Relaxed structures: Cs2AgBiBr6

Biaxial strain was applied to Cs2AgBiBr6 in the (001) plane. Positive strain is tensile. The atoms and the rest of the lattice relaxed, so that the only stress is the imposed one.

Cs2AgBiBr6 (Fm-3m), -0.8% biaxial strain in the (001) plane, relaxed in PBEsol (Quantum ESPRESSO):
{"group": "I4/mmm", "cell": {"a": 7.847, "c": 11.255}, "sites": [["Ag", "2b", 0, 0, 0.5], ["Bi", "2a", 0, 0, 0], ["Br", "4e", 0, 0, 0.2528], ["Br", "8h", 0.245, 0.245, 0.5], ["Cs", "4d", 0, 0.5, 0.25]]}

Cs2AgBiBr6 (Fm-3m), -1.6% biaxial strain in the (001) plane, relaxed in PBEsol (Quantum ESPRESSO):
{"group": "I4/mmm", "cell": {"a": 7.784, "c": 11.326}, "sites": [["Ag", "2b", 0, 0, 0.5], ["Bi", "2a", 0, 0, 0], ["Br", "4e", 0, 0, 0.2514], ["Br", "8h", 0.2442, 0.2442, 0.5], ["Cs", "4d", 0, 0.5, 0.25]]}

Cs2AgBiBr6 (Fm-3m), -2.4% biaxial strain in the (001) plane, relaxed in PBEsol (Quantum ESPRESSO):
{"group": "I4/mmm", "cell": {"a": 7.721, "c": 11.397}, "sites": [["Ag", "2b", 0, 0, 0.5], ["Bi", "2a", 0, 0, 0], ["Br", "4e", 0, 0, 0.2502], ["Br", "8h", 0.2434, 0.2434, 0.5], ["Cs", "4d", 0, 0.5, 0.25]]}

Cs2AgBiBr6 (Fm-3m), -2.4% biaxial strain in the (001) plane, other dimensions held, relaxed in PBEsol (Quantum ESPRESSO):
{"group": "I4/mmm", "cell": {"a": 7.721, "c": 11.187}, "sites": [["Ag", "2b", 0, 0, 0.5], ["Bi", "2a", 0, 0, 0], ["Br", "4e", 0, 0, 0.2528], ["Br", "8h", 0.2439, 0.2439, 0.5], ["Cs", "4d", 0, 0.5, 0.25]]}
